Relaxed structures: Ga5Al2SbAs6

Hydrostatic pressure was applied to Ga5Al2SbAs6. The atoms and the lattice relaxed at each pressure.

Ga5Al2SbAs6 (R3m), at 2 GPa, relaxed in PBEsol (VASP):
{"group": "R3m", "cell": {"a": 4.018, "c": 69.01}, "sites": [["Al", "3a", 0, 0, 0.1429], ["Al", "3a", 0, 0, 0.2829], ["As", "3a", 0, 0, 0.1075], ["As", "3a", 0, 0, 0.2476], ["As", "3a", 0, 0, 0.3942], ["As", "3a", 0, 0, 0.5343], ["As", "3a", 0, 0, 0.6809], ["As", "3a", 0, 0, 0.8209], ["Ga", "3a", 0, 0, 0.0028], ["Ga", "3a", 0, 0, 0.4294], ["Ga", "3a", 0, 0, 0.5695], ["Ga", "3a", 0, 0, 0.7161], ["Ga", "3a", 0, 0, 0.8562], ["Sb", "3a", 0, 0, 0.965]]}

Ga5Al2SbAs6 (R3m), at 4 GPa, relaxed in PBEsol (VASP):
{"group": "R3m", "cell": {"a": 3.983, "c": 68.441}, "sites": [["Al", "3a", 0, 0, 0.1428], ["Al", "3a", 0, 0, 0.2828], ["As", "3a", 0, 0, 0.1075], ["As", "3a", 0, 0, 0.2476], ["As", "3a", 0, 0, 0.3942], ["As", "3a", 0, 0, 0.5342], ["As", "3a", 0, 0, 0.6809], ["As", "3a", 0, 0, 0.8209], ["Ga", "3a", 0, 0, 0.0028], ["Ga", "3a", 0, 0, 0.4294], ["Ga", "3a", 0, 0, 0.5695], ["Ga", "3a", 0, 0, 0.7161], ["Ga", "3a", 0, 0, 0.8562], ["Sb", "3a", 0, 0, 0.9651]]}

Ga5Al2SbAs6 (R3m), at 6 GPa, relaxed in PBEsol (VASP):
{"group": "R3m", "cell": {"a": 3.953, "c": 67.935}, "sites": [["Al", "3a", 0, 0, 0.7172], ["Al", "3a", 0, 0, 0.8572], ["As", "3a", 0, 0, 0.1791], ["As", "3a", 0, 0, 0.3191], ["As", "3a", 0, 0, 0.4658], ["As", "3a", 0, 0, 0.6059], ["As", "3a", 0, 0, 0.7525], ["As", "3a", 0, 0, 0.8925], ["Ga", "3a", 0, 0, 0.1438], ["Ga", "3a", 0, 0, 0.2839], ["Ga", "3a", 0, 0, 0.4305], ["Ga", "3a", 0, 0, 0.5706], ["Ga", "3a", 0, 0, 0.9971], ["Sb", "3a", 0, 0, 0.0348]]}

Ga5Al2SbAs6 (R3m), at 8 GPa, relaxed in PBEsol (VASP):
{"group": "R3m", "cell": {"a": 3.925, "c": 67.487}, "sites": [["Al", "3a", 0, 0, 0.1428], ["Al", "3a", 0, 0, 0.2827], ["As", "3a", 0, 0, 0.1075], ["As", "3a", 0, 0, 0.2475], ["As", "3a", 0, 0, 0.3942], ["As", "3a", 0, 0, 0.5342], ["As", "3a", 0, 0, 0.6809], ["As", "3a", 0, 0, 0.8208], ["Ga", "3a", 0, 0, 0.0029], ["Ga", "3a", 0, 0, 0.4294], ["Ga", "3a", 0, 0, 0.5694], ["Ga", "3a", 0, 0, 0.7162], ["Ga", "3a", 0, 0, 0.8562], ["Sb", "3a", 0, 0, 0.9653]]}
